Relaxed structures: Pb4SnSeTe4

Films of Pb4SnSeTe4 with (11-20) faces were cut to different thicknesses. Each has the bulk's composition, and bare surfaces. The in-plane lattice was held at the bulk's, and all atoms relaxed.

Pb4SnSeTe4 (R3m), relaxed in PBE (Quantum ESPRESSO):
{"group": "R3m", "cell": {"a": 4.566, "c": 55.963}, "sites": [["Pb", "3a", 0, 0, 0.2], ["Pb", "3a", 0, 0, 0.3954], ["Pb", "3a", 0, 0, 0.6023], ["Pb", "3a", 0, 0, 0.7978], ["Se", "3a", 0, 0, 0.6989], ["Sn", "3a", 0, 0, 0.0032], ["Te", "3a", 0, 0, 0.0972], ["Te", "3a", 0, 0, 0.3041], ["Te", "3a", 0, 0, 0.4994], ["Te", "3a", 0, 0, 0.9016]]}

The (11-20) surface of Pb4SnSeTe4 (R3m), 4.6 Å film, relaxed in PBE (Quantum ESPRESSO):
20
Lattice="18.8832 0.0059 0 -1.1063 7.83 0 0 0 15.2854" pbc="T T F"
Te 9.472 0.009 6.346
Te 12.925 3.199 6.411
Te 4.928 4.653 6.36
Te 1.471 1.502 6.466
Pb 15.156 0.776 6.778
Sn 18.219 3.949 6.762
Se 16.197 6.325 6.775
Pb 7.205 2.334 6.949
Pb 10.628 5.505 6.935
Pb 2.679 7.015 6.894
Pb 6.652 6.249 8.336
Pb 11.181 1.59 8.351
Pb 3.232 3.1 8.392
Sn 18.772 0.034 8.523
Se 16.75 2.41 8.511
Pb 14.603 4.691 8.507
Te 0.917 5.417 8.82
Te 5.481 0.738 8.925
Te 8.919 3.924 8.94
Te 12.372 7.114 8.874

The (11-20) surface of Pb4SnSeTe4 (R3m), 6.9 Å film, relaxed in PBE (Quantum ESPRESSO):
30
Lattice="18.8832 0.0059 0 -1.1063 7.83 0 0 0 17.5708" pbc="T T F"
Te 9.348 0.089 6.521
Te 1.37 1.685 6.532
Te 12.772 3.24 6.507
Te 4.824 4.773 6.511
Pb 10.832 5.354 6.616
Pb 2.851 6.854 6.635
Pb 15.363 0.639 6.65
Pb 7.401 2.202 6.652
Sn 18.329 3.671 6.733
Se 16.054 6.494 6.766
Sn 18.709 0.01 8.785
Te 5.435 0.864 8.785
Pb 11.126 1.621 8.785
Se 16.662 2.366 8.785
Pb 3.184 3.185 8.785
Te 8.888 4.034 8.785
Pb 14.557 4.735 8.785
Te 0.899 5.524 8.785
Pb 6.593 6.312 8.785
Te 12.295 7.148 8.785
Sn 18.329 3.671 10.838
Se 16.054 6.494 10.805
Pb 15.363 0.639 10.92
Pb 7.401 2.202 10.919
Pb 2.851 6.854 10.936
Te 9.348 0.089 11.05
Te 1.37 1.685 11.039
Pb 10.832 5.354 10.955
Te 12.772 3.24 11.063
Te 4.824 4.773 11.06

The (11-20) surface of Pb4SnSeTe4 (R3m), 9.1 Å film, relaxed in PBE (Quantum ESPRESSO):
40
Lattice="18.8832 0.0059 0 -1.1063 7.83 0 0 0 19.8562" pbc="T T F"
Te 9.44 0.044 6.261
Te 12.896 3.214 6.322
Te 4.917 4.707 6.269
Te 1.42 1.547 6.401
Pb 15.245 0.73 6.74
Pb 10.65 5.447 6.745
Se 16.153 6.36 6.655
Pb 2.737 7.005 6.712
Pb 7.242 2.321 6.773
Sn 18.237 3.832 6.792
Pb 11.183 1.585 8.318
Pb 6.665 6.265 8.309
Pb 3.249 3.123 8.353
Pb 14.593 4.675 8.448
Sn 17.661 7.811 8.464
Se 16.71 2.391 8.611
Te 0.971 5.504 8.722
Te 12.306 7.079 8.748
Te 5.475 0.782 8.778
Te 8.901 3.943 8.796
Te 9.454 0.028 11.06
Te 1.525 1.589 11.134
Te 12.86 3.164 11.109
Te 4.922 4.697 11.078
Se 16.156 6.306 11.245
Pb 15.146 0.76 11.408
Sn 18.214 3.896 11.393
Pb 7.218 2.35 11.548
Pb 10.629 5.5 11.538
Pb 2.696 7.038 11.503
Pb 11.203 1.532 13.111
Pb 3.29 3.09 13.144
Pb 14.692 4.645 13.116
Pb 6.689 6.236 13.083
Sn 17.683 7.747 13.064
Se 16.707 2.445 13.201
Te 0.867 5.462 13.455
Te 12.343 7.129 13.534
Te 5.47 0.792 13.587
Te 8.887 3.959 13.595
